Relaxed structures: PtCo3Si4

Shear strain was applied to PtCo3Si4 between [100] and [001]. The strain is the decrease of the right angle between them, in hundredths of a radian. Indices refer to the conventional cell of the ordered crystal (Amm2). Only the atoms relaxed in the strained cells.

PtCo3Si4 (Amm2), +1.12% shear strain between [100] and [001], spin-polarized, relaxed in PBEsol:
{"group": "Cm", "cell": {"a": 9.69, "b": 5.655, "c": 3.431, "beta": 90.64}, "sites": [["Co", "2a", 0.1664, 0, 0.001], ["Co", "4b", 0.338, 0.2406, 0.4997], ["Pt", "2a", 0.17, 0.5, 0.0006], ["Si", "2a", 0.4114, 0, 0.0013], ["Si", "2a", 0.4237, 0.5, 0.9988], ["Si", "4b", 0.0763, 0.2313, 0.4994]]}

PtCo3Si4 (Amm2), +2.25% shear strain between [100] and [001], spin-polarized, relaxed in PBEsol:
{"group": "Cm", "cell": {"a": 9.691, "b": 5.655, "c": 3.431, "beta": 91.29}, "sites": [["Co", "2a", 0.1663, 0, 0.0021], ["Co", "4b", 0.338, 0.2405, 0.4994], ["Pt", "2a", 0.17, 0.5, 0.0012], ["Si", "2a", 0.4114, 0, 0.0027], ["Si", "2a", 0.4237, 0.5, 0.9976], ["Si", "4b", 0.0763, 0.2313, 0.4988]]}

PtCo3Si4 (Amm2), +3.38% shear strain between [100] and [001], spin-polarized, relaxed in PBEsol:
{"group": "Cm", "cell": {"a": 9.691, "b": 5.655, "c": 3.432, "beta": 91.94}, "sites": [["Co", "2a", 0.1663, 0, 0.0031], ["Co", "4b", 0.338, 0.2404, 0.499], ["Pt", "2a", 0.17, 0.5, 0.0019], ["Si", "2a", 0.4114, 0, 0.004], ["Si", "2a", 0.4237, 0.5, 0.9964], ["Si", "4b", 0.0764, 0.2313, 0.4983]]}
